Relaxed structures: Ti2InC

Biaxial strain was applied to Ti2InC in the (11-20) plane. Positive strain is tensile. Indices refer to the conventional cell of the ordered crystal (P63/mmc). The atoms and the rest of the lattice relaxed, so that the only stress is the imposed one.

Ti2InC (P63/mmc), -1.5% biaxial strain in the (11-20) plane, relaxed in PBEsol (VASP):
{"group": "Cmcm", "cell": {"a": 3.13, "b": 5.303, "c": 13.819}, "sites": [["C", "4a", 0, 0, 0], ["In", "4c", 0, 0.3296, 0.25], ["Ti", "8f", 0, 0.334, 0.5796]]}

Ti2InC (P63/mmc), -0.75% biaxial strain in the (11-20) plane, relaxed in PBEsol (VASP):
{"group": "Cmcm", "cell": {"a": 3.119, "b": 5.343, "c": 13.925}, "sites": [["C", "4a", 0, 0, 0], ["In", "4c", 0, 0.3316, 0.25], ["Ti", "8f", 0, 0.3336, 0.5791]]}

Ti2InC (P63/mmc), +0.75% biaxial strain in the (11-20) plane, relaxed in PBEsol (VASP):
{"group": "Cmcm", "cell": {"a": 3.099, "b": 5.424, "c": 14.135}, "sites": [["C", "4a", 0, 0, 0], ["In", "4c", 0, 0.3348, 0.75], ["Ti", "8f", 0, 0.3331, 0.0783]]}

Ti2InC (P63/mmc), +1.5% biaxial strain in the (11-20) plane, relaxed in PBEsol (VASP):
{"group": "Cmcm", "cell": {"a": 3.089, "b": 5.465, "c": 14.24}, "sites": [["C", "4a", 0, 0, 0], ["In", "4c", 0, 0.336, 0.75], ["Ti", "8f", 0, 0.3329, 0.0779]]}

Ti2InC (P63/mmc), +1.5% biaxial strain in the (11-20) plane, other dimensions held, relaxed in PBEsol (VASP):
{"group": "Cmcm", "cell": {"a": 3.108, "b": 5.465, "c": 14.24}, "sites": [["C", "4a", 0, 0, 0], ["In", "4c", 0, 0.3352, 0.75], ["Ti", "8f", 0, 0.3331, 0.0777]]}
